Relaxed structures: SrMg2Pd

One point defect at a time was put into SrMg2Pd: Mg vacancy; Sr vacancy; H interstitial. The perfect cell has 32 atoms. Its lattice was held, and the atoms relaxed.

SrMg2Pd (Cmcm), relaxed in r2SCAN:
{"group": "Cmcm", "cell": {"a": 4.388, "b": 11.267, "c": 8.219}, "sites": [["Mg", "8f", 0, 0.3337, 0.0606], ["Pd", "4c", 0, 0.2282, 0.75], ["Sr", "4c", 0, 0.0525, 0.25]]}

SrMg2Pd (Cmcm), relaxed in PBEsol:
{"group": "Cmcm", "cell": {"a": 4.35, "b": 11.065, "c": 8.166}, "sites": [["Mg", "8f", 0, 0.3373, 0.0593], ["Pd", "4c", 0, 0.2279, 0.75], ["Sr", "4c", 0, 0.0547, 0.25]]}

A neutral Mg vacancy in SrMg2Pd (Cmcm), 32-atom cell, relaxed in r2SCAN:
31
Lattice="-8.7762 0 0 4.3881 0 8.2188 4.3881 11.2666 0" pbc="T T T"
Mg -4.361 3.75 0.511
Mg -0.027 3.75 0.511
Mg 2.194 9.375 0.496
Sr -4.418 0.547 2.014
Sr 0.03 0.547 2.014
Pd -2.194 3.031 2.049
Pd 2.194 3.045 2.04
Sr 2.194 6.242 2.051
Sr -2.194 6.25 2.06
Pd 0.054 8.649 2.135
Pd 4.334 8.649 2.135
Mg -4.386 3.742 3.609
Mg -0.002 3.742 3.609
Mg -2.194 9.379 3.592
Mg 2.194 9.387 3.599
Mg 2.194 1.842 4.587
Mg -2.194 1.871 4.591
Mg -0.021 7.497 4.628
Mg 4.409 7.497 4.628
Pd 2.194 8.145 6.035
Pd -4.393 2.565 6.163
Pd 0.005 2.565 6.163
Sr 2.194 5.023 6.152
Sr -2.194 5.104 6.193
Pd -2.194 8.232 6.207
Sr 0.032 10.662 6.152
Sr 4.356 10.662 6.152
Mg 2.194 1.837 7.71
Mg -2.194 2.006 7.678
Mg 0.142 7.627 7.775
Mg 4.246 7.627 7.775

A neutral Mg vacancy in SrMg2Pd (Cmcm), 32-atom cell, relaxed in PBEsol:
31
Lattice="-8.7009 0 0 4.3505 0 8.166 4.3505 11.0647 0" pbc="T T T"
Mg -4.322 3.73 0.495
Mg -0.028 3.73 0.495
Mg 2.175 9.249 0.49
Sr -4.388 0.559 1.998
Sr 0.037 0.559 1.998
Pd -2.175 2.979 2.035
Pd 2.175 2.998 2.029
Sr -2.175 6.163 2.045
Sr 2.175 6.154 2.036
Pd 0.047 8.503 2.111
Pd 4.303 8.503 2.111
Mg -4.346 3.714 3.593
Mg -0.004 3.714 3.593
Mg -2.175 9.252 3.579
Mg 2.175 9.263 3.586
Mg -2.175 1.793 4.548
Mg 2.175 1.77 4.555
Mg -0.02 7.325 4.583
Mg 4.37 7.325 4.583
Pd 2.175 8 6.003
Pd -4.354 2.517 6.122
Pd 0.004 2.517 6.122
Sr 2.175 4.914 6.108
Sr 0.041 10.446 6.132
Sr 4.309 10.446 6.132
Sr -2.175 4.985 6.15
Pd -2.175 8.083 6.165
Mg -2.175 1.936 7.64
Mg 2.175 1.768 7.672
Mg 0.132 7.446 7.73
Mg 4.219 7.446 7.73

A neutral Sr vacancy in SrMg2Pd (Cmcm), 32-atom cell, relaxed in r2SCAN:
{"group": "Fmm2", "cell": {"a": 8.776, "b": 16.438, "c": 22.533}, "sites": [["Mg", "8c", 0, 0.0919, 0.0358], ["Mg", "8c", 0, 0.0954, 0.5423], ["Mg", "8c", 0, 0.1547, 0.2113], ["Mg", "8c", 0, 0.1567, 0.707], ["Mg", "16e", 0.2426, 0.093, 0.7943], ["Mg", "16e", 0.2462, 0.1528, 0.9563], ["Pd", "4a", 0, 0, 0.2639], ["Pd", "4a", 0, 0, 0.7536], ["Pd", "8b", 0.25, 0.25, 0.2414], ["Pd", "8c", 0, 0.2494, 0.4885], ["Pd", "8d", 0.2432, 0, 0.5135], ["Sr", "4a", 0, 0, 0.4025], ["Sr", "8b", 0.25, 0.25, 0.0972], ["Sr", "8c", 0, 0.2489, 0.3495], ["Sr", "8d", 0.2482, 0, 0.1514]]}

A neutral Sr vacancy in SrMg2Pd (Cmcm), 32-atom cell, relaxed in PBEsol:
{"group": "Fmm2", "cell": {"a": 8.701, "b": 16.332, "c": 22.129}, "sites": [["Mg", "8c", 0, 0.0927, 0.7118], ["Mg", "8c", 0, 0.0959, 0.206], ["Mg", "8c", 0, 0.1539, 0.5408], ["Mg", "8c", 0, 0.1561, 0.0447], ["Mg", "16e", 0.2415, 0.0935, 0.9535], ["Mg", "16e", 0.2441, 0.1516, 0.7958], ["Pd", "4a", 0, 0, 0.4857], ["Pd", "4a", 0, 0, 0.9957], ["Pd", "8b", 0.25, 0.25, 0.0091], ["Pd", "8c", 0, 0.2488, 0.2619], ["Pd", "8d", 0.2436, 0, 0.2364], ["Sr", "4a", 0, 0, 0.3463], ["Sr", "8b", 0.25, 0.25, 0.1539], ["Sr", "8c", 0, 0.2474, 0.4018], ["Sr", "8d", 0.2482, 0, 0.5974]]}

A neutral H interstitial in SrMg2Pd (Cmcm), 32-atom cell, relaxed in r2SCAN:
{"group": "C2/m", "cell": {"a": 16.438, "b": 8.776, "c": 13.946, "beta": 126.11}, "sites": [["H", "2b", 0, 0.5, 0], ["Mg", "4i", 0.0526, 0, 0.1667], ["Mg", "4i", 0.0556, 0.5, 0.1747], ["Mg", "4i", 0.1374, 0, 0.8348], ["Mg", "4i", 0.1385, 0.5, 0.835], ["Mg", "8j", 0.1151, 0.2506, 0.6686], ["Mg", "8j", 0.1977, 0.2483, 0.3358], ["Pd", "4i", 0.2373, 0, 0.7246], ["Pd", "4i", 0.2403, 0.5, 0.7302], ["Pd", "8j", 0.0114, 0.2498, 0.7728], ["Sr", "4i", 0.0973, 0, 0.4472], ["Sr", "4i", 0.0984, 0.5, 0.4481], ["Sr", "8j", 0.1475, 0.2566, 0.0526]]}

A neutral H interstitial in SrMg2Pd (Cmcm), 32-atom cell, relaxed in PBEsol:
{"group": "C2/m", "cell": {"a": 16.332, "b": 8.701, "c": 13.752, "beta": 126.43}, "sites": [["H", "2d", 0, 0.5, 0.5], ["Mg", "4i", 0.112, 0, 0.6633], ["Mg", "4i", 0.1197, 0.5, 0.6754], ["Mg", "4i", 0.1974, 0, 0.3389], ["Mg", "4i", 0.1988, 0.5, 0.339], ["Mg", "8j", 0.0524, 0.2494, 0.1655], ["Mg", "8j", 0.141, 0.2478, 0.8402], ["Pd", "4i", 0.0102, 0, 0.7694], ["Pd", "4i", 0.0131, 0.5, 0.7762], ["Pd", "8j", 0.2392, 0.2493, 0.7277], ["Sr", "4i", 0.1503, 0, 0.0533], ["Sr", "4i", 0.1509, 0.5, 0.055], ["Sr", "8j", 0.0929, 0.2582, 0.4456]]}
